Relaxed structures from a DFT study of interstitial Co in SnO2 (P42/mnm)

They can include metastable forms and reference structures, such as a clean host or a free molecule. Learned potentials proposed many of the starting structures, and made any amorphous part.

A periodic cell (CoO48Sn24, charge +3), relaxed in r2SCAN:
73
Lattice="9.5187 0 0 0 9.5187 0 0 0 9.6027" pbc="T T T"
Co 2.389 0.004 0
Sn 9.248 0.082 0
O 6.288 1.478 0
O 1.37 1.552 0
O 8.126 3.244 0
O 3.342 3.309 0
Sn 4.793 4.774 0
Sn 9.504 4.752 0
O 1.44 6.214 0
O 6.176 6.279 0
O 3.41 7.975 0.001
O 8.017 8.043 0
Sn 5.052 9.446 -0.001
O 3.617 0.749 1.36
O 1.166 8.777 1.361
Sn 7.144 2.438 1.628
Sn 2.4 2.502 1.626
O 0.945 3.892 1.613
O 5.727 3.886 1.595
O 3.837 5.635 1.613
O 8.57 5.638 1.595
Sn 2.38 7.024 1.626
Sn 7.156 7.088 1.628
O 8.555 0.92 1.666
O 5.743 8.604 1.664
Sn 0.053 0.04 3.212
O 1.481 1.491 3.176
O 6.105 1.488 3.156
O 3.401 3.257 3.207
O 8.076 3.263 3.234
Sn 4.808 4.776 3.221
Sn 9.491 4.75 3.221
O 1.378 6.269 3.207
O 6.224 6.263 3.234
O 3.301 8.033 3.177
O 8.196 8.036 3.156
Sn 4.728 9.485 3.213
O 3.784 0.869 4.802
O 8.566 0.892 4.802
Sn 7.09 2.327 4.801
Sn 2.402 2.395 4.801
O 0.973 3.866 4.801
O 5.721 3.851 4.801
O 3.808 5.658 4.802
O 8.578 5.674 4.801
Sn 2.38 7.129 4.802
Sn 7.211 7.198 4.802
O 5.734 8.632 4.801
O 0.996 8.655 4.801
Sn 0.054 0.04 6.391
O 1.48 1.492 6.426
O 6.104 1.489 6.447
O 3.402 3.256 6.396
O 8.076 3.262 6.369
Sn 9.491 4.75 6.381
Sn 4.808 4.775 6.382
O 1.379 6.268 6.396
O 6.223 6.262 6.37
O 3.301 8.034 6.426
O 8.195 8.037 6.447
Sn 4.728 9.484 6.391
O 8.555 0.921 7.938
O 5.745 8.605 7.938
Sn 7.143 2.438 7.975
Sn 2.4 2.502 7.977
O 0.944 3.892 7.989
O 5.727 3.886 8.008
O 3.836 5.635 7.99
O 8.571 5.638 8.007
Sn 2.379 7.025 7.977
Sn 7.156 7.088 7.975
O 3.616 0.749 8.243
O 1.164 8.777 8.242

A periodic cell (CoO48Sn24, charge +3, atomic moments summing to 2 μB), relaxed in r2SCAN:
73
Lattice="9.5187 0 0 0 9.5187 0 0 0 9.6027" pbc="T T T"
Co 2.405 0.001 0
Sn 9.247 0.064 0
O 6.301 1.492 0
O 8.141 3.246 0
O 3.356 3.295 0.001
Sn 0.003 4.751 0
Sn 4.804 4.769 0.001
O 6.184 6.274 0
O 3.412 7.988 0.001
O 8.026 8.029 0
Sn 5.081 9.456 0
O 3.685 0.772 1.41
O 1.126 8.749 1.407
Sn 7.159 2.44 1.631
Sn 2.429 2.504 1.642
O 0.967 3.889 1.609
O 5.737 3.885 1.596
O 3.839 5.63 1.61
O 8.589 5.635 1.596
Sn 2.378 7.015 1.641
Sn 7.168 7.08 1.63
O 8.565 0.921 1.66
O 5.761 8.599 1.661
Sn 0.065 0.026 3.209
O 1.492 1.488 3.17
O 6.133 1.487 3.162
O 3.413 3.264 3.222
O 8.095 3.263 3.232
Sn 9.506 4.745 3.223
Sn 4.821 4.775 3.223
O 1.395 6.256 3.221
O 6.232 6.257 3.232
O 3.317 8.031 3.17
O 8.196 8.032 3.161
Sn 4.744 9.494 3.21
O 3.797 0.867 4.802
O 8.587 0.889 4.801
Sn 7.113 2.328 4.802
Sn 2.407 2.382 4.802
O 0.981 3.854 4.801
O 5.74 3.851 4.801
O 3.828 5.665 4.802
O 8.586 5.668 4.801
Sn 2.403 7.138 4.801
Sn 7.214 7.192 4.801
O 5.74 8.63 4.802
O 1.012 8.652 4.801
Sn 0.065 0.026 6.393
O 1.492 1.488 6.433
O 6.133 1.488 6.442
O 3.414 3.263 6.382
O 8.095 3.263 6.371
Sn 9.506 4.745 6.379
Sn 4.82 4.775 6.38
O 1.396 6.255 6.381
O 6.232 6.257 6.371
O 3.317 8.032 6.433
O 8.195 8.032 6.441
Sn 4.744 9.494 6.394
O 8.566 0.921 7.942
O 5.762 8.599 7.943
Sn 7.159 2.44 7.972
Sn 2.429 2.505 7.963
O 0.967 3.889 7.994
O 5.737 3.885 8.007
O 3.839 5.63 7.994
O 8.589 5.635 8.006
Sn 2.378 7.016 7.961
Sn 7.168 7.079 7.973
O 3.682 0.771 8.196
O 1.123 8.748 8.193
O 1.396 1.532 9.602
O 1.452 6.225 9.602

A periodic cell (CoO48Sn24, charge +1, atomic moments summing to 2 μB), relaxed in r2SCAN:
73
Lattice="9.5187 0 0 0 9.5187 0 0 0 9.6027" pbc="T T T"
Sn 9.346 0.026 0.012
O 6.254 1.479 0.01
O 1.328 1.636 0.003
O 3.332 3.309 0.01
O 8.088 3.278 0.009
Sn 4.778 4.764 0.01
Sn 9.501 4.752 0.009
O 1.428 6.208 0.01
O 6.19 6.239 0.011
O 3.432 7.881 0.019
O 8.024 8.039 0.009
Co 2.38 9.518 0.013
Sn 4.932 9.491 0.007
O 3.76 0.873 1.556
O 8.552 0.909 1.643
Sn 7.142 2.409 1.628
Sn 2.389 2.47 1.631
O 0.936 3.891 1.625
O 5.708 3.854 1.61
O 3.821 5.621 1.628
O 8.572 5.662 1.61
Sn 2.367 7.04 1.639
Sn 7.137 7.108 1.629
O 0.985 8.627 1.566
O 5.731 8.611 1.641
Sn 4.732 0.001 3.209
O 1.447 1.483 3.187
O 6.167 1.478 3.199
O 3.344 3.287 3.232
O 8.076 3.281 3.225
Sn 4.784 4.755 3.227
Sn 9.492 4.76 3.226
O 1.418 6.222 3.24
O 6.202 6.234 3.225
O 3.313 8.031 3.191
O 8.11 8.04 3.2
Sn 0.028 9.513 3.211
O 3.792 0.897 4.81
O 8.587 0.894 4.81
Sn 7.131 2.35 4.811
Sn 2.365 2.378 4.809
O 0.932 3.846 4.81
O 5.715 3.839 4.811
O 3.827 5.671 4.812
O 8.563 5.678 4.811
Sn 2.395 7.139 4.813
Sn 7.147 7.167 4.81
O 0.968 8.62 4.812
O 5.692 8.623 4.811
Sn 4.732 0.004 6.41
O 1.447 1.486 6.431
O 6.169 1.476 6.422
O 3.342 3.294 6.383
O 8.076 3.284 6.396
Sn 4.786 4.757 6.396
Sn 9.494 4.762 6.394
O 1.417 6.23 6.391
O 6.203 6.235 6.396
O 3.313 8.034 6.434
O 8.112 8.04 6.423
Sn 0.028 9.517 6.412
O 8.548 0.906 7.981
Sn 7.142 2.409 7.992
Sn 2.393 2.476 7.983
O 0.937 3.894 7.994
O 5.707 3.854 8.012
O 3.824 5.627 7.997
O 8.571 5.663 8.012
Sn 2.372 7.048 7.991
Sn 7.136 7.108 7.993
O 5.726 8.607 7.979
O 3.773 0.889 8.057
O 1 8.645 8.066

A periodic cell (CoO48Sn24, charge +2, atomic moments summing to 1 μB), relaxed in r2SCAN:
73
Lattice="9.5187 0 0 0 9.5187 0 0 0 9.6027" pbc="T T T"
Co 2.391 0.004 0
O 6.272 1.492 0.002
O 1.375 1.567 -0.001
O 3.35 3.301 0
O 8.12 3.258 0
Sn 4.79 4.77 0
Sn 9.508 4.755 0
O 1.431 6.223 0
O 6.18 6.266 0
O 3.406 7.959 0.001
Sn 5 9.478 0.015
O 1.106 8.734 1.441
O 3.746 0.835 1.502
O 8.559 0.909 1.638
Sn 7.153 2.425 1.626
Sn 2.414 2.482 1.628
O 0.959 3.895 1.61
O 5.729 3.877 1.599
O 3.829 5.627 1.614
O 8.57 5.644 1.596
Sn 2.381 7.039 1.625
Sn 7.152 7.098 1.623
O 5.748 8.606 1.653
Sn 0.056 0.018 3.193
O 1.466 1.498 3.179
O 6.151 1.487 3.179
O 3.381 3.276 3.222
O 8.092 3.268 3.225
Sn 4.805 4.766 3.221
Sn 9.499 4.756 3.217
O 1.394 6.259 3.211
O 6.213 6.256 3.225
O 3.32 8.027 3.179
O 8.168 8.034 3.168
Sn 4.731 9.515 3.208
O 3.785 0.881 4.811
O 8.584 0.887 4.798
Sn 7.119 2.334 4.804
Sn 2.386 2.39 4.804
O 0.962 3.865 4.802
O 5.731 3.852 4.804
O 3.819 5.66 4.801
O 8.568 5.674 4.799
Sn 2.396 7.136 4.799
Sn 7.18 7.192 4.799
O 0.997 8.644 4.793
O 5.716 8.639 4.805
Sn 0.05 0.01 6.395
O 1.461 1.498 6.423
O 6.132 1.491 6.435
O 3.387 3.266 6.392
O 8.086 3.269 6.378
Sn 4.799 4.769 6.386
Sn 9.494 4.759 6.382
O 1.4 6.249 6.38
O 6.207 6.258 6.378
O 3.315 8.027 6.425
O 8.149 8.038 6.424
Sn 4.726 9.507 6.41
O 8.551 0.92 7.949
Sn 7.148 2.427 7.98
Sn 2.4 2.487 7.979
O 0.952 3.898 7.989
O 5.728 3.881 8.007
O 3.821 5.63 7.992
O 8.57 5.648 8.004
Sn 2.366 7.043 7.974
Sn 7.147 7.101 7.977
O 5.741 8.616 7.965
O 1.035 8.691 8.101
O 3.675 0.792 8.162
Sn 9.299 0.048 9.588
O 8.028 8.033 9.601

A periodic cell (CoO48Sn24, charge +2, atomic moments summing to 2.9 μB), relaxed in r2SCAN:
73
Lattice="9.5187 0 0 0 9.5187 0 0 0 9.6027" pbc="T T T"
Co 2.391 0.004 0
O 6.289 1.487 0
O 1.334 1.595 0.002
O 3.345 3.302 -0.001
O 8.114 3.269 0
Sn 4.787 4.774 0
Sn 9.513 4.751 0
O 1.437 6.223 0.001
O 6.187 6.256 0
O 8.012 8.038 0
Sn 5.026 9.469 0.002
O 3.75 0.837 1.478
O 1.033 8.689 1.475
Sn 7.15 2.432 1.627
Sn 2.407 2.491 1.628
O 0.959 3.904 1.616
O 5.72 3.874 1.597
O 3.821 5.621 1.616
O 8.579 5.651 1.597
Sn 2.374 7.035 1.628
Sn 7.15 7.093 1.626
O 8.547 0.917 1.653
O 5.754 8.607 1.655
Sn 0.048 0.008 3.201
Sn 4.732 -0.001 3.2
O 1.469 1.488 3.171
O 6.149 1.491 3.178
O 3.376 3.275 3.223
O 8.088 3.277 3.224
Sn 4.799 4.764 3.221
Sn 9.5 4.761 3.222
O 6.212 6.248 3.224
O 1.404 6.252 3.223
O 3.313 8.036 3.171
O 8.152 8.033 3.178
O 3.786 0.882 4.802
O 8.591 0.892 4.802
Sn 7.125 2.338 4.801
Sn 2.379 2.38 4.801
O 5.729 3.849 4.801
O 0.957 3.856 4.801
O 3.824 5.669 4.801
O 8.569 5.676 4.801
Sn 2.402 7.145 4.802
Sn 7.174 7.187 4.801
O 0.995 8.643 4.801
O 5.708 8.633 4.801
Sn 0.048 0.007 6.402
O 1.468 1.489 6.432
O 6.147 1.492 6.426
O 3.377 3.273 6.381
O 8.088 3.277 6.378
Sn 4.798 4.764 6.382
Sn 9.5 4.761 6.381
O 6.211 6.248 6.379
O 1.405 6.25 6.38
O 3.313 8.037 6.432
O 8.151 8.034 6.424
Sn 4.732 9.517 6.402
O 8.546 0.918 7.948
O 5.753 8.608 7.95
Sn 7.15 2.432 7.976
Sn 2.406 2.49 7.975
O 0.959 3.904 7.987
O 5.72 3.874 8.006
O 3.821 5.621 7.987
O 8.579 5.651 8.006
Sn 2.373 7.035 7.974
Sn 7.15 7.094 7.976
O 3.749 0.837 8.128
O 1.031 8.689 8.124
Sn 9.274 0.058 9.601
O 3.448 7.931 9.601

A periodic cell (CoO48Sn24, charge +4, atomic moments summing to 1 μB), relaxed in r2SCAN:
73
Lattice="9.5187 0 0 0 9.5187 0 0 0 9.6027" pbc="T T T"
Co 2.391 0.004 0
Sn 9.213 0.1 0
O 1.374 1.537 -0.001
O 6.281 1.482 0
O 8.128 3.233 0
O 3.345 3.292 0
Sn 4.804 4.769 0
Sn 9.494 4.756 0
O 1.435 6.233 0
O 6.171 6.292 0
O 3.407 7.989 0.001
O 8.02 8.043 0
Sn 5.087 9.427 0
O 3.58 0.728 1.323
O 1.2 8.798 1.327
Sn 7.139 2.448 1.632
Sn 2.397 2.526 1.638
O 0.945 3.902 1.606
O 5.726 3.891 1.597
O 3.836 5.626 1.607
O 8.572 5.634 1.597
Sn 2.384 7.001 1.638
Sn 7.16 7.078 1.632
O 8.553 0.924 1.672
O 5.746 8.602 1.672
Sn 0.034 0.058 3.231
O 1.485 1.484 3.167
O 6.093 1.489 3.151
O 3.41 3.251 3.211
O 8.076 3.258 3.235
Sn 9.489 4.744 3.225
Sn 4.81 4.782 3.225
O 1.37 6.275 3.211
O 6.224 6.266 3.235
O 3.297 8.041 3.168
O 8.207 8.035 3.15
Sn 4.747 9.467 3.232
O 3.782 0.853 4.802
O 8.546 0.902 4.801
Sn 7.076 2.339 4.801
Sn 2.407 2.388 4.801
O 0.977 3.857 4.801
O 5.717 3.857 4.801
O 3.804 5.668 4.802
O 8.583 5.668 4.802
Sn 2.373 7.137 4.802
Sn 7.224 7.186 4.801
O 5.755 8.622 4.802
O 0.999 8.672 4.801
Sn 0.033 0.058 6.371
O 1.484 1.484 6.435
O 3.411 3.25 6.392
O 8.075 3.258 6.367
Sn 9.489 4.744 6.378
Sn 4.81 4.781 6.378
O 1.37 6.274 6.392
O 6.224 6.267 6.368
O 3.297 8.04 6.436
Sn 4.747 9.468 6.372
O 6.093 1.49 6.452
O 8.207 8.036 6.452
O 8.553 0.923 7.93
O 5.746 8.602 7.931
Sn 7.139 2.447 7.971
Sn 2.397 2.525 7.965
O 0.945 3.9 7.996
O 5.727 3.891 8.006
O 3.836 5.624 7.996
O 8.572 5.634 8.006
Sn 2.385 7 7.965
Sn 7.161 7.078 7.971
O 3.582 0.728 8.276
O 1.201 8.799 8.281

A periodic cell (CoO96Sn48, charge +3), relaxed in r2SCAN:
145
Lattice="-9.5187 -9.5187 0 9.5187 -9.5187 0 0 -9.5187 9.6027" pbc="T T T"
O 1.354 -17.496 0
O -1.428 -15.771 0
Sn -4.742 -14.29 0
Sn -0.017 -14.265 0
Sn 4.764 -14.256 0
O -3.332 -12.783 0
O 1.443 -12.823 0
O 6.207 -12.817 0
O -6.114 -11.058 0
O 3.315 -10.99 0
O -1.511 -10.939 0
Sn -4.48 -9.584 0
Co -7.14 -9.518 0
Sn -0.008 -9.503 0
Sn 4.766 -9.532 0
Sn 9.238 -9.451 0
O 6.27 -8.096 0
O -3.3 -8.004 0
O 1.444 -8.045 0
O -6.207 -6.21 0
O -1.447 -6.218 0
O 3.316 -6.213 0
Sn -0.006 -4.779 0
O 1.447 -3.307 0
O -1.459 -1.514 0
O -8.36 -10.269 1.363
O -5.92 -8.766 1.363
Sn -2.404 -16.631 1.617
Sn 2.379 -16.539 1.629
O -3.821 -15.183 1.6
O 0.909 -15.171 1.606
O -5.669 -13.384 1.606
O -0.939 -13.371 1.6
O 3.815 -13.371 1.607
Sn -7.138 -12.016 1.629
Sn -2.356 -11.923 1.617
Sn 2.37 -11.895 1.596
Sn 7.125 -11.932 1.611
O 0.914 -10.44 1.59
O 5.71 -10.444 1.601
O -0.951 -8.592 1.601
O 3.844 -8.596 1.59
Sn -2.365 -7.103 1.611
Sn 2.389 -7.141 1.597
O -3.829 -5.664 1.598
O 0.944 -5.664 1.607
O -0.931 -3.853 1.598
O -0.95 -18.113 1.663
O -3.81 -10.44 1.663
O -1.364 -20.508 3.156
Sn 0.032 -19.001 3.227
O -3.33 -17.575 3.203
O 1.472 -17.558 3.182
O 3.364 -15.774 3.214
O -6.193 -15.74 3.197
O -1.455 -15.744 3.214
Sn -4.738 -14.284 3.218
Sn -0.022 -14.27 3.218
Sn 4.772 -14.259 3.202
O -8.123 -12.781 3.214
O -3.304 -12.81 3.214
O 1.434 -12.814 3.197
O 6.22 -12.801 3.22
O -6.231 -10.997 3.182
O -1.43 -10.979 3.203
O 3.308 -10.982 3.193
Sn -4.791 -9.553 3.228
Sn 0.006 -9.51 3.187
Sn 4.753 -9.526 3.187
O 1.451 -8.054 3.194
O -3.396 -8.045 3.156
O -1.461 -6.234 3.22
Sn -0.013 -4.776 3.202
Sn -2.35 -21.394 4.798
Sn 2.375 -21.419 4.824
O -3.817 -19.95 4.789
O 0.956 -19.928 4.794
O -0.942 -18.123 4.814
O 3.802 -18.145 4.794
Sn -2.41 -16.679 4.805
Sn 2.384 -16.654 4.823
Sn 7.109 -16.679 4.798
O -8.579 -15.192 4.804
O -3.827 -15.197 4.814
O 0.94 -15.192 4.799
O 5.692 -15.197 4.788
O -5.699 -13.362 4.799
O -0.933 -13.357 4.814
O 3.82 -13.362 4.804
O 8.586 -13.357 4.789
Sn -2.35 -11.875 4.805
Sn 2.376 -11.9 4.779
O -3.817 -10.431 4.814
O 0.956 -10.409 4.809
O -0.942 -8.604 4.789
O 3.802 -8.627 4.809
Sn 2.384 -7.135 4.78
Sn -0.021 -23.788 6.385
O 1.433 -22.333 6.406
O -1.43 -20.498 6.4
O 3.308 -20.5 6.41
Sn -4.792 -19.072 6.375
Sn 0.006 -19.029 6.416
Sn 4.753 -19.044 6.416
O -3.396 -17.564 6.447
O 1.451 -17.573 6.409
O 6.189 -17.575 6.399
O -6.155 -15.774 6.389
O -1.461 -15.753 6.382
O 3.325 -15.74 6.406
O 8.063 -15.744 6.389
Sn -4.747 -14.259 6.401
Sn -0.013 -14.295 6.401
Sn 4.78 -14.284 6.385
O -3.299 -12.801 6.383
O 1.396 -12.781 6.389
O 6.214 -12.81 6.389
O -1.364 -10.99 6.446
O 3.287 -10.996 6.421
Sn 0.032 -9.482 6.376
O 1.471 -8.039 6.421
O -3.811 -19.959 7.94
O 8.569 -18.114 7.94
O 0.909 -24.689 7.996
O -0.939 -22.889 8.003
O 3.815 -22.89 7.996
Sn -2.356 -21.442 7.986
Sn 2.37 -21.414 8.007
O 0.914 -19.959 8.013
O 5.71 -19.962 8.002
O -0.951 -18.11 8.002
O 3.844 -18.114 8.013
Sn 2.389 -16.659 8.006
Sn -2.365 -16.621 7.991
Sn 7.115 -16.631 7.985
Sn -7.14 -16.539 7.973
O -3.829 -15.182 8.005
O 0.944 -15.183 7.996
O 5.697 -15.183 8.003
O -0.931 -13.372 8.005
O 3.85 -13.384 7.997
Sn 2.38 -12.015 7.973
Sn -2.394 -11.932 7.991
O -5.919 -18.285 8.239
O 1.159 -10.269 8.24

A periodic cell (CoO96Sn48, charge +1, atomic moments summing to 2 μB), relaxed in r2SCAN:
145
Lattice="-9.5187 -9.5187 0 9.5187 -9.5187 0 0 -9.5187 9.6027" pbc="T T T"
O 1.336 -17.404 0.004
O -1.44 -15.745 -0.001
Sn -0.01 -14.265 0
O -3.319 -12.812 0
O 1.449 -12.82 0
O -1.478 -10.96 0
O 3.309 -10.979 0
Co -7.139 -9.519 0.001
Sn -4.583 -9.543 -0.001
Sn -0.003 -9.514 0
Sn 4.762 -9.523 0
Sn 9.343 -9.495 0
O 1.449 -8.058 0
O 6.237 -8.077 -0.001
O -3.283 -8.033 0
O -6.194 -6.2 0
O -1.461 -6.211 0
O 3.31 -6.218 0
Sn -0.015 -4.774 0
Sn 4.769 -4.774 0
Sn -4.745 -4.745 0
O -3.299 -3.307 0
O 1.435 -3.318 -0.001
O -1.477 -1.485 -0.001
O -8.522 -10.406 1.55
O -5.761 -8.632 1.547
O -0.949 -18.12 1.632
Sn -2.389 -16.644 1.606
Sn 2.387 -16.552 1.633
O -3.826 -15.2 1.601
O 0.923 -15.154 1.612
O -5.684 -13.4 1.611
O -0.934 -13.355 1.601
O 3.834 -13.357 1.604
Sn -7.146 -11.999 1.628
Sn -2.371 -11.912 1.606
Sn 2.376 -11.899 1.597
Sn 7.127 -11.913 1.614
O -3.811 -10.434 1.633
O 0.921 -10.444 1.597
O 5.692 -10.445 1.6
O -0.933 -8.592 1.601
O 3.838 -8.593 1.596
Sn -2.367 -7.124 1.614
Sn 2.382 -7.138 1.597
O -3.831 -5.681 1.603
O 0.926 -5.679 1.604
O -0.927 -3.837 1.603
O -1.427 -20.496 3.188
Sn 0.03 -19.041 3.209
O -3.313 -17.58 3.199
O 1.46 -17.561 3.186
O -6.211 -15.738 3.202
O -1.455 -15.736 3.204
O 3.325 -15.723 3.229
Sn -4.746 -14.292 3.213
Sn -0.015 -14.263 3.213
Sn 4.773 -14.267 3.205
O -8.083 -12.832 3.225
O -3.306 -12.819 3.204
O 1.45 -12.817 3.201
O 6.217 -12.815 3.213
O -6.22 -10.994 3.185
O -1.447 -10.976 3.2
O 3.309 -10.975 3.193
Sn -4.791 -9.515 3.208
Sn 0.002 -9.518 3.195
Sn 4.758 -9.519 3.195
O -3.334 -8.059 3.188
O 1.449 -8.061 3.194
O -1.457 -6.223 3.213
Sn -0.013 -4.77 3.206
Sn -2.375 -21.399 4.803
O -3.84 -19.954 4.804
O 0.945 -19.955 4.805
O -0.92 -18.121 4.799
O 3.814 -18.12 4.804
Sn -2.385 -16.676 4.8
Sn 2.369 -16.656 4.814
O -3.825 -15.207 4.807
O 0.919 -15.203 4.799
O 5.695 -15.208 4.796
O -5.679 -13.352 4.8
O 3.841 -13.353 4.803
O -0.936 -13.348 4.807
O 8.584 -13.349 4.796
Sn -7.129 -11.899 4.814
Sn -2.375 -11.879 4.8
Sn 2.39 -11.9 4.788
O -3.84 -10.435 4.798
O 0.945 -10.435 4.798
O -0.919 -8.602 4.805
O 3.814 -8.601 4.798
Sn -2.385 -7.158 4.803
Sn 2.37 -7.138 4.789
O 0.919 -5.685 4.803
Sn -0.013 -23.783 6.39
O 1.451 -22.337 6.401
O -1.447 -20.495 6.404
O 3.309 -20.494 6.409
Sn -4.79 -19.034 6.394
Sn 0.001 -19.037 6.408
Sn 4.757 -19.038 6.407
O -3.332 -17.579 6.415
O 1.449 -17.58 6.41
O 6.206 -17.581 6.403
O -6.195 -15.725 6.377
O -1.457 -15.74 6.389
O 3.308 -15.739 6.402
O 8.065 -15.737 6.398
Sn -4.747 -14.267 6.397
Sn -0.014 -14.289 6.397
Sn 4.774 -14.293 6.389
O -3.303 -12.815 6.39
O 1.434 -12.832 6.374
O 6.214 -12.821 6.399
O -1.426 -10.977 6.415
O 3.299 -10.995 6.416
Sn 0.032 -9.523 6.395
O 1.46 -8.044 6.418
O 0.925 -24.675 7.992
O -0.933 -22.875 8.002
O 3.833 -22.877 7.999
Sn -2.37 -21.431 7.997
Sn 2.376 -21.417 8.006
O -3.81 -19.955 7.97
O 0.921 -19.963 8.007
O 5.692 -19.964 8.001
O -0.933 -18.111 8.002
O 3.838 -18.112 8.006
O 8.57 -18.122 7.97
Sn 2.382 -16.657 8.006
Sn -7.132 -16.558 7.974
Sn -2.367 -16.642 7.989
Sn 7.13 -16.645 7.996
O -3.832 -15.2 7.999
O 0.925 -15.198 7.999
O 5.694 -15.202 8.002
O -0.928 -13.356 8
O 3.836 -13.403 7.991
Sn 2.373 -12.004 7.97
Sn -2.392 -11.913 7.989
O -5.756 -18.151 8.053
O 1.001 -10.406 8.055
O -6.095 -20.671 9.599

A periodic cell (CoO96Sn48, charge +2, atomic moments summing to 2.9 μB), relaxed in r2SCAN:
145
Lattice="-9.5187 -9.5187 0 9.5187 -9.5187 0 0 -9.5187 9.6027" pbc="T T T"
O 1.322 -17.442 0.001
O -1.438 -15.757 0
Sn -4.751 -14.284 0
Sn -0.009 -14.273 0
Sn 4.766 -14.268 0
O -3.322 -12.799 0
O 1.448 -12.827 0
O -1.492 -10.952 0
O 3.311 -10.984 0
Sn -4.5 -9.57 0.001
Co -7.139 -9.519 0
Sn -0.002 -9.512 0
Sn 4.761 -9.524 0
O 1.448 -8.052 0
O 6.251 -8.085 0
O -3.27 -8.018 0
O -6.207 -6.216 -0.001
O -1.455 -6.204 0
O 3.311 -6.211 0
Sn -0.006 -4.769 0
O -3.304 -3.315 0
O 1.448 -3.303 0
O -1.489 -1.5 0
O -8.488 -10.344 1.481
O -5.787 -8.691 1.483
Sn -2.402 -16.634 1.613
Sn 2.385 -16.553 1.635
O -3.828 -15.189 1.598
O 0.92 -15.165 1.612
O -5.679 -13.391 1.612
O -0.932 -13.367 1.599
O 3.824 -13.369 1.604
Sn -7.144 -12.003 1.635
Sn -2.357 -11.922 1.613
Sn 2.374 -11.9 1.595
Sn 7.117 -11.925 1.615
O 0.918 -10.446 1.594
O 5.694 -10.446 1.601
O -0.935 -8.591 1.601
O 3.841 -8.591 1.594
Sn -2.358 -7.112 1.615
Sn 2.384 -7.138 1.596
O -3.837 -5.684 1.601
O 0.934 -5.668 1.605
O -0.922 -3.834 1.601
O -0.963 -18.113 1.653
O -3.797 -10.444 1.654
O -1.412 -20.501 3.176
Sn 0.032 -19.034 3.21
O -3.323 -17.577 3.204
O 1.471 -17.568 3.183
O -6.206 -15.736 3.198
O -1.457 -15.736 3.208
O 3.336 -15.744 3.226
Sn -4.742 -14.29 3.216
Sn -0.018 -14.266 3.216
Sn 4.771 -14.267 3.205
O -8.096 -12.811 3.226
O -3.302 -12.82 3.208
O 1.446 -12.82 3.197
O 6.217 -12.815 3.217
O -6.23 -10.988 3.183
O -1.437 -10.979 3.204
O 3.308 -10.977 3.19
Sn -4.792 -9.521 3.211
Sn 0.005 -9.517 3.193
Sn 4.754 -9.521 3.194
O -3.347 -8.054 3.177
O 1.45 -8.06 3.191
O -1.458 -6.221 3.217
Sn -0.011 -4.77 3.205
Sn -2.368 -21.396 4.802
Sn 2.386 -21.416 4.822
O -3.836 -19.954 4.801
O 0.947 -19.948 4.799
O -0.924 -18.12 4.802
O 3.811 -18.126 4.799
Sn -2.391 -16.678 4.801
Sn 2.373 -16.658 4.822
O -8.593 -15.201 4.805
O -3.828 -15.207 4.811
O 0.926 -15.201 4.798
O 5.691 -15.207 4.792
O -5.685 -13.355 4.798
O 3.833 -13.354 4.804
O -0.932 -13.349 4.811
O 8.587 -13.348 4.792
Sn -2.369 -11.878 4.801
Sn 2.386 -11.898 4.78
O -3.836 -10.436 4.802
O 0.947 -10.43 4.803
O -0.923 -8.602 4.801
O 3.811 -8.608 4.804
Sn -2.391 -7.159 4.802
Sn 2.373 -7.139 4.781
Sn -0.018 -23.785 6.386
O 1.446 -22.338 6.405
O -1.437 -20.498 6.399
O 3.308 -20.495 6.412
Sn -4.792 -19.041 6.392
Sn 0.005 -19.036 6.409
Sn 4.755 -19.039 6.409
O -3.348 -17.573 6.426
O 1.45 -17.579 6.412
O 6.196 -17.577 6.399
O -6.183 -15.744 6.377
O -1.458 -15.74 6.385
O 3.313 -15.736 6.405
O 8.061 -15.735 6.395
Sn -4.748 -14.267 6.397
Sn -0.012 -14.289 6.397
Sn 4.776 -14.289 6.386
O -3.302 -12.816 6.386
O 1.423 -12.812 6.376
O 6.216 -12.82 6.395
O -1.413 -10.983 6.426
O 3.288 -10.988 6.42
Sn 0.032 -9.516 6.392
O 1.471 -8.05 6.42
O -3.797 -19.961 7.95
O 8.556 -18.112 7.949
O 0.919 -24.684 7.99
O -0.932 -22.885 8.004
O 3.825 -22.888 7.998
Sn -2.358 -21.441 7.989
Sn 2.374 -21.418 8.007
O 0.918 -19.964 8.009
O 5.694 -19.965 8.002
O -0.935 -18.109 8.002
O 3.841 -18.11 8.008
Sn 2.384 -16.656 8.007
Sn -7.135 -16.553 7.968
Sn -2.358 -16.631 7.988
Sn 7.116 -16.633 7.989
O -3.837 -15.203 8.002
O 0.934 -15.187 7.998
O 5.691 -15.189 8.004
O -0.922 -13.353 8.002
O 3.839 -13.391 7.99
Sn 2.374 -12.003 7.968
Sn -2.402 -11.925 7.988
O -5.79 -18.212 8.122
O 1.028 -10.346 8.119
O -6.081 -20.633 9.601
Sn 9.258 -18.985 9.602
